MnCdSe2 (P-6m2)

This crystal was built from MgSe (P63/mmc) by replacing Mg by Cd, then making a 2 + 2 superlattice of Cd and Mn (0001) planes.

How was it computed?
The geometry is from PBEsol (VASP, 500 eV cutoff) under symmetry constraints. Values from the machine-learned potential MACE-MPA-0 and r2SCAN (GPAW) follow a separate relaxation.

Computing times, on virtual CPUs of a shared Intel Xeon server
Method | k-points | One run
PBEsol (VASP) | 11×11×3 | not given
r2SCAN (GPAW) | 11×11×3 | 3.6 min on 8 CPUs
TASK (VASP) | 11×11×3 | not given
HSE06 (VASP) | 6×6×2 | not given
MACE-MPA-0 | n/a | under 1 s on 1 CPU
PBEsol+DMFT (w2dynamics) | 10×10×4 | not given
One run is the wall time to compute the 8-atom cell from scratch, at fixed geometry with those k-points, plus any analysis of its bands, orbitals and charges, which differs between methods. DMFT's k-points and times are for primitive cells, which can have fewer atoms, and one run covers its bands and all the iterations of its loop.

The formation energy's elemental references include antiferromagnetic fcc Mn. Bulk MnCdSe2 (2 + 2 superlattice) was computed with parallel spins. At its relaxed geometry under PBEsol, one antiparallel start ends about 120 meV per magnetic atom lower, so the moment, gap and stability given are not the ground state's.

Where are the atoms?
data_MnCdSe2
_symmetry_space_group_name_H-M 'P-6m2'
_symmetry_Int_Tables_number 187
_cell_length_a 3.869
_cell_length_b 3.869
_cell_length_c 12.758
_cell_angle_alpha 90
_cell_angle_beta 90
_cell_angle_gamma 120
loop_
_atom_site_label
_atom_site_fract_x
_atom_site_fract_y
_atom_site_fract_z
Mn1 0 0 0.1175
Cd1 0 0 0.3675
Se1 0.6667 0.3333 0
Se2 0.6667 0.3333 0.5
Se3 0.3333 0.6667 0.2307

What is known of its stability?
At 0 K, MACE-MPA-0 finds no imaginary vibration in a supercell of 32 atoms.

What does the calculation predict?
Property | PBEsol | MACE-MPA-0 | r2SCAN
Band gap (eV) | 0.00 | n/a | 0.46
Formation energy (eV/atom) | −0.337 | −0.430 | −0.721
Spin moment per atom (μB) | 1.17 | n/a | 1.25
Volume per atom (Å³) | 20.68 | 22.20 | 21.85

It has no band gap in PBEsol, and the states at the Fermi level are mainly Mn d and Se p. TASK in the program VASP disagrees on the band gap, giving 0.88 eV. Dynamical mean-field theory (PBEsol+DMFT in w2dynamics; U = 6 eV and J = 0.76 eV on Mn d; a static U of 3 eV on Se p) describes the paramagnet at 600 K. Such results depend on U and J, and a gap is typically 0.6 eV off. The paramagnet is an insulator, whose states are 32% Mn d just below the gap and 3% just above. It has a gap of about 0.9 eV and unscreened d moments of up to 4.8 μB.